Relaxed structures: BaHgAsF

Hydrostatic pressure was applied to BaHgAsF. The atoms and the lattice relaxed at each pressure.

BaHgAsF (P4/nmm), relaxed in PBEsol (ABINIT):
{"group": "P4/nmm", "origin": 2, "cell": {"a": 4.443, "c": 9.218}, "sites": [["As", "2c", 0.25, 0.25, 0.3158], ["Ba", "2c", 0.25, 0.25, 0.843], ["F", "2a", 0.25, 0.75, 0], ["Hg", "2b", 0.25, 0.75, 0.5]]}

BaHgAsF (P4/nmm), relaxed in vdW-DF3-opt2 (Quantum ESPRESSO):
{"group": "P4/nmm", "origin": 2, "cell": {"a": 4.484, "c": 9.18}, "sites": [["As", "2c", 0.25, 0.25, 0.3123], ["Ba", "2c", 0.25, 0.25, 0.8436], ["F", "2a", 0.25, 0.75, 0], ["Hg", "2b", 0.25, 0.75, 0.5]]}

BaHgAsF (P4/nmm), relaxed in LDA (Quantum ESPRESSO):
{"group": "P4/nmm", "origin": 2, "cell": {"a": 4.4, "c": 8.999}, "sites": [["As", "2c", 0.25, 0.25, 0.3124], ["Ba", "2c", 0.25, 0.25, 0.8432], ["F", "2a", 0.25, 0.75, 0], ["Hg", "2b", 0.25, 0.75, 0.5]]}

BaHgAsF (P4/nmm), relaxed in HSE06 (VASP):
{"group": "P4/nmm", "origin": 2, "cell": {"a": 4.426, "c": 9.574}, "sites": [["As", "2c", 0.25, 0.25, 0.3183], ["Ba", "2c", 0.25, 0.25, 0.8458], ["F", "2a", 0.25, 0.75, 0], ["Hg", "2b", 0.25, 0.75, 0.5]]}

BaHgAsF (P4/nmm), relaxed in WC (SIESTA):
{"group": "P4/nmm", "origin": 2, "cell": {"a": 4.44, "c": 8.849}, "sites": [["As", "2c", 0.25, 0.25, 0.311], ["Ba", "2c", 0.25, 0.25, 0.8417], ["F", "2a", 0.25, 0.75, 0], ["Hg", "2b", 0.25, 0.75, 0.5]]}

BaHgAsF (P4/nmm), at 1.5 GPa, relaxed in r2SCAN (VASP) (doubtful):
{"group": "P4/nmm", "origin": 2, "cell": {"a": 4.458, "c": 9.152}, "sites": [["As", "2c", 0.25, 0.25, 0.3138], ["Ba", "2c", 0.25, 0.25, 0.8445], ["F", "2a", 0.25, 0.75, 0], ["Hg", "2b", 0.25, 0.75, 0.5]]}

BaHgAsF (P4/nmm), at 1.5 GPa, relaxed in PBEsol (ABINIT):
{"group": "P4/nmm", "origin": 2, "cell": {"a": 4.418, "c": 9.053}, "sites": [["As", "2c", 0.25, 0.25, 0.3129], ["Ba", "2c", 0.25, 0.25, 0.8417], ["F", "2a", 0.25, 0.75, 0], ["Hg", "2b", 0.25, 0.75, 0.5]]}

BaHgAsF (P4/nmm), at 1.5 GPa, relaxed in vdW-DF3-opt2 (Quantum ESPRESSO):
{"group": "P4/nmm", "origin": 2, "cell": {"a": 4.458, "c": 9.02}, "sites": [["As", "2c", 0.25, 0.25, 0.3097], ["Ba", "2c", 0.25, 0.25, 0.8425], ["F", "2a", 0.25, 0.75, 0], ["Hg", "2b", 0.25, 0.75, 0.5]]}

BaHgAsF (P4/nmm), at 1.5 GPa, relaxed in LDA (Quantum ESPRESSO):
{"group": "P4/nmm", "origin": 2, "cell": {"a": 4.38, "c": 8.857}, "sites": [["As", "2c", 0.25, 0.25, 0.3098], ["Ba", "2c", 0.25, 0.25, 0.8421], ["F", "2a", 0.25, 0.75, 0], ["Hg", "2b", 0.25, 0.75, 0.5]]}

BaHgAsF (P4/nmm), at 1.5 GPa, relaxed in HSE06 (VASP):
{"group": "P4/nmm", "origin": 2, "cell": {"a": 4.398, "c": 9.426}, "sites": [["As", "2c", 0.25, 0.25, 0.3159], ["Ba", "2c", 0.25, 0.25, 0.8447], ["F", "2a", 0.25, 0.75, 0], ["Hg", "2b", 0.25, 0.75, 0.5]]}

BaHgAsF (P4/nmm), at 1.5 GPa, relaxed in WC (SIESTA):
{"group": "P4/nmm", "origin": 2, "cell": {"a": 4.418, "c": 8.738}, "sites": [["As", "2c", 0.25, 0.25, 0.3089], ["Ba", "2c", 0.25, 0.25, 0.841], ["F", "2a", 0.25, 0.75, 0], ["Hg", "2b", 0.25, 0.75, 0.5]]}

BaHgAsF (P4/nmm), at 3 GPa, relaxed in r2SCAN (VASP) (doubtful):
{"group": "P4/nmm", "origin": 2, "cell": {"a": 4.436, "c": 9.01}, "sites": [["As", "2c", 0.25, 0.25, 0.3115], ["Ba", "2c", 0.25, 0.25, 0.8437], ["F", "2a", 0.25, 0.75, 0], ["Hg", "2b", 0.25, 0.75, 0.5]]}

BaHgAsF (P4/nmm), at 3 GPa, relaxed in PBEsol (ABINIT):
{"group": "P4/nmm", "origin": 2, "cell": {"a": 4.397, "c": 8.913}, "sites": [["As", "2c", 0.25, 0.25, 0.3105], ["Ba", "2c", 0.25, 0.25, 0.8409], ["F", "2a", 0.25, 0.75, 0], ["Hg", "2b", 0.25, 0.75, 0.5]]}

BaHgAsF (P4/nmm), at 3 GPa, relaxed in vdW-DF3-opt2 (Quantum ESPRESSO):
{"group": "P4/nmm", "origin": 2, "cell": {"a": 4.436, "c": 8.879}, "sites": [["As", "2c", 0.25, 0.25, 0.3073], ["Ba", "2c", 0.25, 0.25, 0.8416], ["F", "2a", 0.25, 0.75, 0], ["Hg", "2b", 0.25, 0.75, 0.5]]}

BaHgAsF (P4/nmm), at 3 GPa, relaxed in LDA (Quantum ESPRESSO):
{"group": "P4/nmm", "origin": 2, "cell": {"a": 4.362, "c": 8.731}, "sites": [["As", "2c", 0.25, 0.25, 0.3075], ["Ba", "2c", 0.25, 0.25, 0.8413], ["F", "2a", 0.25, 0.75, 0], ["Hg", "2b", 0.25, 0.75, 0.5]]}

BaHgAsF (P4/nmm), at 3 GPa, relaxed in N12-SX (VASP):
{"group": "P4/nmm", "origin": 2, "cell": {"a": 4.423, "c": 9.031}, "sites": [["As", "2c", 0.25, 0.25, 0.3133], ["Ba", "2c", 0.25, 0.25, 0.8408], ["F", "2a", 0.25, 0.75, 0], ["Hg", "2b", 0.25, 0.75, 0.5]]}

BaHgAsF (P4/nmm), at 3 GPa, relaxed in HSE06 (VASP):
{"group": "P4/nmm", "origin": 2, "cell": {"a": 4.373, "c": 9.287}, "sites": [["As", "2c", 0.25, 0.25, 0.3135], ["Ba", "2c", 0.25, 0.25, 0.8438], ["F", "2a", 0.25, 0.75, 0], ["Hg", "2b", 0.25, 0.75, 0.5]]}

BaHgAsF (P4/nmm), at 3 GPa, relaxed in WC (SIESTA):
{"group": "P4/nmm", "origin": 2, "cell": {"a": 4.401, "c": 8.624}, "sites": [["As", "2c", 0.25, 0.25, 0.3067], ["Ba", "2c", 0.25, 0.25, 0.8405], ["F", "2a", 0.25, 0.75, 0], ["Hg", "2b", 0.25, 0.75, 0.5]]}

BaHgAsF (P4/nmm), at 4.5 GPa, relaxed in r2SCAN (VASP) (doubtful):
{"group": "P4/nmm", "origin": 2, "cell": {"a": 4.416, "c": 8.884}, "sites": [["As", "2c", 0.25, 0.25, 0.3094], ["Ba", "2c", 0.25, 0.25, 0.8429], ["F", "2a", 0.25, 0.75, 0], ["Hg", "2b", 0.25, 0.75, 0.5]]}

BaHgAsF (P4/nmm), at 4.5 GPa, relaxed in PBEsol (ABINIT):
{"group": "P4/nmm", "origin": 2, "cell": {"a": 4.379, "c": 8.787}, "sites": [["As", "2c", 0.25, 0.25, 0.3082], ["Ba", "2c", 0.25, 0.25, 0.8402], ["F", "2a", 0.25, 0.75, 0], ["Hg", "2b", 0.25, 0.75, 0.5]]}

BaHgAsF (P4/nmm), at 4.5 GPa, relaxed in vdW-DF3-opt2 (Quantum ESPRESSO):
{"group": "P4/nmm", "origin": 2, "cell": {"a": 4.416, "c": 8.754}, "sites": [["As", "2c", 0.25, 0.25, 0.3053], ["Ba", "2c", 0.25, 0.25, 0.8408], ["F", "2a", 0.25, 0.75, 0], ["Hg", "2b", 0.25, 0.75, 0.5]]}

BaHgAsF (P4/nmm), at 4.5 GPa, relaxed in LDA (Quantum ESPRESSO):
{"group": "P4/nmm", "origin": 2, "cell": {"a": 4.346, "c": 8.617}, "sites": [["As", "2c", 0.25, 0.25, 0.3055], ["Ba", "2c", 0.25, 0.25, 0.8406], ["F", "2a", 0.25, 0.75, 0], ["Hg", "2b", 0.25, 0.75, 0.5]]}

BaHgAsF (P4/nmm), at 4.5 GPa, relaxed in N12-SX (VASP):
{"group": "P4/nmm", "origin": 2, "cell": {"a": 4.402, "c": 8.912}, "sites": [["As", "2c", 0.25, 0.25, 0.3112], ["Ba", "2c", 0.25, 0.25, 0.8401], ["F", "2a", 0.25, 0.75, 0], ["Hg", "2b", 0.25, 0.75, 0.5]]}

BaHgAsF (P4/nmm), at 4.5 GPa, relaxed in HSE06 (VASP):
{"group": "P4/nmm", "origin": 2, "cell": {"a": 4.352, "c": 9.161}, "sites": [["As", "2c", 0.25, 0.25, 0.3114], ["Ba", "2c", 0.25, 0.25, 0.843], ["F", "2a", 0.25, 0.75, 0], ["Hg", "2b", 0.25, 0.75, 0.5]]}

BaHgAsF (P4/nmm), at 4.5 GPa, relaxed in WC (SIESTA):
{"group": "P4/nmm", "origin": 2, "cell": {"a": 4.384, "c": 8.529}, "sites": [["As", "2c", 0.25, 0.25, 0.3048], ["Ba", "2c", 0.25, 0.25, 0.84], ["F", "2a", 0.25, 0.75, 0], ["Hg", "2b", 0.25, 0.75, 0.5]]}
